Relaxed structures: WMoSe4

Sheets with different numbers of (010) layers were taken from layered WMoSe4, stacked as in the bulk. Indices refer to the conventional cell of the ordered crystal (Pmmn). On the hexagonal axes of the simpler crystal in which Mo and W aren't told apart, (010) is of the type {0001}. Each sheet stands free in vacuum, and its atoms and in-plane lattice relaxed.

A sheet of WMoSe4 (Pmmn), 3 layers, relaxed in PBE+D3(BJ):
18
Lattice="3.281 0 0 0 5.6834 0 0 0 29.1167" pbc="T T F"
Se 0 0.476 6.487
Se 1.64 3.314 6.486
Mo 0 2.373 8.166
W 1.64 5.205 8.166
Se 0 0.476 9.844
Se 1.64 3.314 9.846
Se 0 2.37 12.88
Se 1.64 5.207 12.881
W 0 0.479 14.558
Mo 1.64 3.31 14.558
Se 0 2.37 16.237
Se 1.64 5.207 16.236
Se 0 0.476 19.272
Se 1.64 3.314 19.271
Mo 0 2.373 20.951
W 1.64 5.205 20.95
Se 0 0.476 22.629
Se 1.64 3.314 22.631

A sheet of WMoSe4 (Pmmn), 5 layers, relaxed in PBE+D3(BJ):
30
Lattice="3.2799 0 0 0 5.6815 0 0 0 41.8747" pbc="T T F"
Se 0 0.476 6.473
Se 1.64 3.313 6.471
Mo 0 2.373 8.152
W 1.64 5.203 8.152
Se 0 0.476 9.831
Se 1.64 3.313 9.832
Se 0 2.369 12.866
Se 1.64 5.205 12.867
W 0 0.479 14.545
Mo 1.64 3.309 14.545
Se 0 2.369 16.224
Se 1.64 5.205 16.223
Se 0 0.476 19.26
Se 1.64 3.313 19.258
Mo 0 2.373 20.937
W 1.64 5.203 20.937
Se 0 0.476 22.615
Se 1.64 3.313 22.617
Se 0 2.369 25.651
Se 1.64 5.205 25.652
W 0 0.479 27.33
Mo 1.64 3.309 27.33
Se 0 2.369 29.009
Se 1.64 5.205 29.007
Se 0 0.476 32.044
Se 1.64 3.313 32.043
Mo 0 2.373 33.723
W 1.64 5.203 33.722
Se 0 0.476 35.402
Se 1.64 3.313 35.403
